Relaxed structures: WMo2S6

A uniaxial stress strained WMo2S6 along [010]. Positive strain is tensile. Indices refer to the conventional cell of the ordered crystal (Cm). On the hexagonal axes of the simpler crystal in which Mo and W aren't told apart, [010] is of the type <11-20>. The atoms and the rest of the lattice relaxed, so that the only stress is the imposed one.

WMo2S6 (Cm), -1.5% uniaxial strain along [010], relaxed in PBE+D3(BJ) (VASP):
{"group": "Cm", "cell": {"a": 15.085, "b": 3.107, "c": 7.056, "beta": 111.53}, "sites": [["Mo", "2a", 0.3338, 0, 0.6668], ["Mo", "2a", 0.4999, 0.5, 0.9993], ["S", "2a", 0.0026, 0.5, 0.7439], ["S", "2a", 0.0527, 0, 0.3661], ["S", "2a", 0.1696, 0, 0.0772], ["S", "2a", 0.2195, 0.5, 0.6997], ["S", "2a", 0.3364, 0.5, 0.4108], ["S", "2a", 0.3859, 0, 0.0321], ["W", "2a", 0.1675, 0.5, 0.3342]]}

WMo2S6 (Cm), -0.75% uniaxial strain along [010], relaxed in PBE+D3(BJ) (VASP):
{"group": "Cm", "cell": {"a": 15.076, "b": 3.131, "c": 7.039, "beta": 111.55}, "sites": [["Mo", "2a", 0.3337, 0, 0.6666], ["Mo", "2a", 0.4998, 0.5, 0.999], ["S", "2a", 0.0025, 0.5, 0.7437], ["S", "2a", 0.053, 0, 0.3665], ["S", "2a", 0.1694, 0, 0.077], ["S", "2a", 0.2198, 0.5, 0.7001], ["S", "2a", 0.3363, 0.5, 0.4107], ["S", "2a", 0.3862, 0, 0.0325], ["W", "2a", 0.1674, 0.5, 0.3339]]}

WMo2S6 (Cm), +0.75% uniaxial strain along [010], relaxed in PBE+D3(BJ) (VASP):
{"group": "Cm", "cell": {"a": 15.059, "b": 3.178, "c": 7.003, "beta": 111.59}, "sites": [["Mo", "2a", 0.0004, 0, 0.0015], ["Mo", "2a", 0.1665, 0.5, 0.3338], ["S", "2a", 0.1133, 0.5, 0.9665], ["S", "2a", 0.1641, 0, 0.5898], ["S", "2a", 0.2797, 0, 0.2991], ["S", "2a", 0.3309, 0.5, 0.9233], ["S", "2a", 0.4464, 0.5, 0.6326], ["S", "2a", 0.4979, 0, 0.2567], ["W", "2a", 0.3329, 0, 0.6666]]}

WMo2S6 (Cm), +1.5% uniaxial strain along [010], relaxed in PBE+D3(BJ) (VASP):
{"group": "Cm", "cell": {"a": 15.052, "b": 3.201, "c": 6.985, "beta": 111.62}, "sites": [["Mo", "2a", 0.0006, 0, 0.0018], ["Mo", "2a", 0.1666, 0.5, 0.334], ["S", "2a", 0.1129, 0.5, 0.966], ["S", "2a", 0.1643, 0, 0.59], ["S", "2a", 0.2793, 0, 0.2986], ["S", "2a", 0.3311, 0.5, 0.9236], ["S", "2a", 0.4461, 0.5, 0.6321], ["S", "2a", 0.498, 0, 0.2569], ["W", "2a", 0.333, 0, 0.6669]]}

WMo2S6 (Cm), +1.5% uniaxial strain along [010], other dimensions held, relaxed in PBE+D3(BJ) (VASP):
{"group": "Cm", "cell": {"a": 15.067, "b": 3.201, "c": 7.021, "beta": 111.57}, "sites": [["Mo", "2a", 0.0005, 0, 0.0017], ["Mo", "2a", 0.1666, 0.5, 0.3339], ["S", "2a", 0.1132, 0.5, 0.9675], ["S", "2a", 0.1641, 0, 0.5887], ["S", "2a", 0.2796, 0, 0.3001], ["S", "2a", 0.3309, 0.5, 0.9222], ["S", "2a", 0.4462, 0.5, 0.6335], ["S", "2a", 0.4979, 0, 0.2556], ["W", "2a", 0.333, 0, 0.6668]]}
